Relaxed structures: MgBeSn2P4

In MgBeSn2P4, a fraction x of the Sn atoms was replaced by Pb. Every composition used one cell of 8 atoms with 2 of these sites, and the atoms and the lattice relaxed.

MgBeSn2P4 (I-4), relaxed in PBEsol (VASP):
{"group": "I-4", "cell": {"a": 5.58, "c": 11.319}, "sites": [["Be", "2d", 0, 0.5, 0.75], ["Mg", "2a", 0, 0, 0], ["P", "8g", 0.2228, 0.2754, 0.8648], ["Sn", "2b", 0, 0, 0.5], ["Sn", "2c", 0, 0.5, 0.25]]}

MgBeSn2P4 (I-4), relaxed in mBEEF (VASP):
{"group": "I-4", "cell": {"a": 5.613, "c": 11.306}, "sites": [["Be", "2d", 0, 0.5, 0.75], ["Mg", "2a", 0, 0, 0], ["P", "8g", 0.2253, 0.2737, 0.8655], ["Sn", "2b", 0, 0, 0.5], ["Sn", "2c", 0, 0.5, 0.25]]}

MgBeSnPbP4 (I-4), relaxed in PBEsol (VASP):
{"group": "I-4", "cell": {"a": 5.597, "c": 11.545}, "sites": [["Be", "2d", 0, 0.5, 0.75], ["Mg", "2a", 0, 0, 0], ["P", "8g", 0.2156, 0.2683, 0.8617], ["Pb", "2b", 0, 0, 0.5], ["Sn", "2c", 0, 0.5, 0.25]]}

MgBeSnPbP4 (I-4), relaxed in mBEEF (VASP):
{"group": "I-4", "cell": {"a": 5.63, "c": 11.526}, "sites": [["Be", "2d", 0, 0.5, 0.75], ["Mg", "2a", 0, 0, 0], ["P", "8g", 0.2188, 0.2673, 0.8626], ["Pb", "2b", 0, 0, 0.5], ["Sn", "2c", 0, 0.5, 0.25]]}

MgBePb2P4 (I-4), relaxed in PBEsol (VASP):
{"group": "I-4", "cell": {"a": 5.651, "c": 11.615}, "sites": [["Be", "2d", 0, 0.5, 0.75], ["Mg", "2a", 0, 0, 0], ["P", "8g", 0.2079, 0.2769, 0.8647], ["Pb", "2b", 0, 0, 0.5], ["Pb", "2c", 0, 0.5, 0.25]]}
